Relaxed structures: TiAgAl2

In TiAgAl2, every Ag atom was replaced by Cu, Ru or Pt. Each began in the structure of TiAgAl2, and the atoms and the lattice relaxed within its symmetry.

TiAgAl2 (Fm-3m), relaxed in r2SCAN (our DFT code):
{"group": "Fm-3m", "cell": {"a": 6.359}, "sites": [["Ag", "4b", 0, 0, 0.5], ["Al", "8c", 0.25, 0.25, 0.25], ["Ti", "4a", 0, 0, 0]]}

TiAgAl2 (Fm-3m), relaxed in PBEsol (our DFT code):
{"group": "Fm-3m", "cell": {"a": 6.326}, "sites": [["Ag", "4b", 0, 0, 0.5], ["Al", "8c", 0.25, 0.25, 0.25], ["Ti", "4a", 0, 0, 0]]}

TiAgAl2 (Fm-3m), relaxed in N12 (VASP):
{"group": "Fm-3m", "cell": {"a": 6.38}, "sites": [["Ag", "4b", 0, 0, 0.5], ["Al", "8c", 0.25, 0.25, 0.25], ["Ti", "4a", 0, 0, 0]]}

TiAgAl2 (Fm-3m), relaxed in r2SCAN+D3(BJ)-ATM (our DFT code):
{"group": "Fm-3m", "cell": {"a": 6.332}, "sites": [["Ag", "4b", 0, 0, 0.5], ["Al", "8c", 0.25, 0.25, 0.25], ["Ti", "4a", 0, 0, 0]]}

TiCuAl2 (Fm-3m), relaxed in PBEsol (our DFT code):
{"group": "Fm-3m", "cell": {"a": 6.129}, "sites": [["Al", "8c", 0.25, 0.25, 0.25], ["Cu", "4b", 0, 0, 0.5], ["Ti", "4a", 0, 0, 0]]}

TiCuAl2 (Fm-3m), relaxed in N12 (VASP):
{"group": "Fm-3m", "cell": {"a": 6.16}, "sites": [["Al", "8c", 0.25, 0.25, 0.25], ["Cu", "4b", 0, 0, 0.5], ["Ti", "4a", 0, 0, 0]]}

TiCuAl2 (Fm-3m), relaxed in r2SCAN+D3(BJ)-ATM (our DFT code):
{"group": "Fm-3m", "cell": {"a": 6.124}, "sites": [["Al", "8c", 0.25, 0.25, 0.25], ["Cu", "4b", 0, 0, 0.5], ["Ti", "4a", 0, 0, 0]]}

TiRuAl2 (Fm-3m), spin-polarized, unstable to distortion according to a learned potential, relaxed in r2SCAN (our DFT code):
{"group": "Fm-3m", "cell": {"a": 6.139}, "sites": [["Al", "8c", 0.25, 0.25, 0.25], ["Ru", "4b", 0, 0, 0.5], ["Ti", "4a", 0, 0, 0]]}

TiRuAl2 (Fm-3m), spin-polarized, unstable to distortion according to a learned potential, relaxed in N12 (VASP):
{"group": "Fm-3m", "cell": {"a": 6.104}, "sites": [["Al", "8c", 0.25, 0.25, 0.25], ["Ru", "4b", 0, 0, 0.5], ["Ti", "4a", 0, 0, 0]]}

TiRuAl2 (Fm-3m), spin-polarized, unstable to distortion according to a learned potential, relaxed in r2SCAN+D3(BJ)-ATM (our DFT code):
{"group": "Fm-3m", "cell": {"a": 6.12}, "sites": [["Al", "8c", 0.25, 0.25, 0.25], ["Ru", "4b", 0, 0, 0.5], ["Ti", "4a", 0, 0, 0]]}

TiPtAl2 (Fm-3m), spin-polarized, relaxed in r2SCAN (our DFT code):
{"group": "Fm-3m", "cell": {"a": 6.204}, "sites": [["Al", "8c", 0.25, 0.25, 0.25], ["Pt", "4b", 0, 0, 0.5], ["Ti", "4a", 0, 0, 0]]}

TiPtAl2 (Fm-3m), spin-polarized, relaxed in r2SCAN+D3(BJ)-ATM (our DFT code):
{"group": "Fm-3m", "cell": {"a": 6.183}, "sites": [["Al", "8c", 0.25, 0.25, 0.25], ["Pt", "4b", 0, 0, 0.5], ["Ti", "4a", 0, 0, 0]]}

TiRuAl2 (Fm-3m), held on the lattice of TiAgAl2, spin-polarized, relaxed in r2SCAN (our DFT code):
{"group": "Fm-3m", "cell": {"a": 6.359}, "sites": [["Al", "8c", 0.25, 0.25, 0.25], ["Ru", "4b", 0, 0, 0.5], ["Ti", "4a", 0, 0, 0]]}

TiRuAl2 (Fm-3m), held on the lattice of TiAgAl2, spin-polarized, relaxed in PBEsol (our DFT code):
{"group": "Fm-3m", "cell": {"a": 6.326}, "sites": [["Al", "8c", 0.25, 0.25, 0.25], ["Ru", "4b", 0, 0, 0.5], ["Ti", "4a", 0, 0, 0]]}

TiRuAl2 (Fm-3m), held on the lattice of TiAgAl2, spin-polarized, relaxed in N12 (VASP):
{"group": "Fm-3m", "cell": {"a": 6.38}, "sites": [["Al", "8c", 0.25, 0.25, 0.25], ["Ru", "4b", 0, 0, 0.5], ["Ti", "4a", 0, 0, 0]]}

TiRuAl2 (Fm-3m), held on the lattice of TiAgAl2, spin-polarized, relaxed in r2SCAN+D3(BJ)-ATM (our DFT code):
{"group": "Fm-3m", "cell": {"a": 6.333}, "sites": [["Al", "8c", 0.25, 0.25, 0.25], ["Ru", "4b", 0, 0, 0.5], ["Ti", "4a", 0, 0, 0]]}
